Relaxed structures: Hf2Cu

In Hf2Cu, every Cu atom was replaced by Pd or Ag. Each began in the structure of Hf2Cu, and the atoms and the lattice relaxed within its symmetry.

Hf2Cu (I4/mmm), relaxed in PBEsol (GPAW):
{"group": "I4/mmm", "cell": {"a": 3.143, "c": 11.034}, "sites": [["Cu", "2a", 0, 0, 0], ["Hf", "4e", 0, 0, 0.3441]]}

Hf2Cu (I4/mmm), relaxed in optB86b-vdW (VASP):
{"group": "I4/mmm", "cell": {"a": 3.154, "c": 11.066}, "sites": [["Cu", "2a", 0, 0, 0], ["Hf", "4e", 0, 0, 0.3437]]}

Hf2Cu (I4/mmm), relaxed in LAK (VASP):
{"group": "I4/mmm", "cell": {"a": 3.199, "c": 11.351}, "sites": [["Cu", "2a", 0, 0, 0], ["Hf", "4e", 0, 0, 0.343]]}

Hf2Cu (I4/mmm), relaxed in RPBE (SIESTA):
{"group": "I4/mmm", "cell": {"a": 3.201, "c": 11.323}, "sites": [["Cu", "2a", 0, 0, 0], ["Hf", "4e", 0, 0, 0.3429]]}

Hf2Pd (I4/mmm), relaxed in r2SCAN (our DFT code):
{"group": "I4/mmm", "cell": {"a": 3.275, "c": 10.781}, "sites": [["Hf", "4e", 0, 0, 0.3421], ["Pd", "2a", 0, 0, 0]]}

Hf2Pd (I4/mmm), relaxed in RPBE (SIESTA):
{"group": "I4/mmm", "cell": {"a": 3.303, "c": 11.028}, "sites": [["Hf", "4e", 0, 0, 0.3417], ["Pd", "2a", 0, 0, 0]]}

Hf2Ag (I4/mmm), relaxed in optB86b-vdW (VASP):
{"group": "I4/mmm", "cell": {"a": 3.194, "c": 11.869}, "sites": [["Ag", "2a", 0, 0, 0], ["Hf", "4e", 0, 0, 0.3351]]}

Hf2Ag (I4/mmm), relaxed in RPBE (SIESTA):
{"group": "I4/mmm", "cell": {"a": 3.245, "c": 12.161}, "sites": [["Ag", "2a", 0, 0, 0], ["Hf", "4e", 0, 0, 0.3341]]}

Hf2Pd (I4/mmm), held on the lattice of Hf2Cu, relaxed in r2SCAN (our DFT code):
{"group": "I4/mmm", "cell": {"a": 3.155, "c": 11.174}, "sites": [["Hf", "4e", 0, 0, 0.3417], ["Pd", "2a", 0, 0, 0]]}

Hf2Pd (I4/mmm), held on the lattice of Hf2Cu, relaxed in RPBE (SIESTA):
{"group": "I4/mmm", "cell": {"a": 3.201, "c": 11.322}, "sites": [["Hf", "4e", 0, 0, 0.3414], ["Pd", "2a", 0, 0, 0]]}
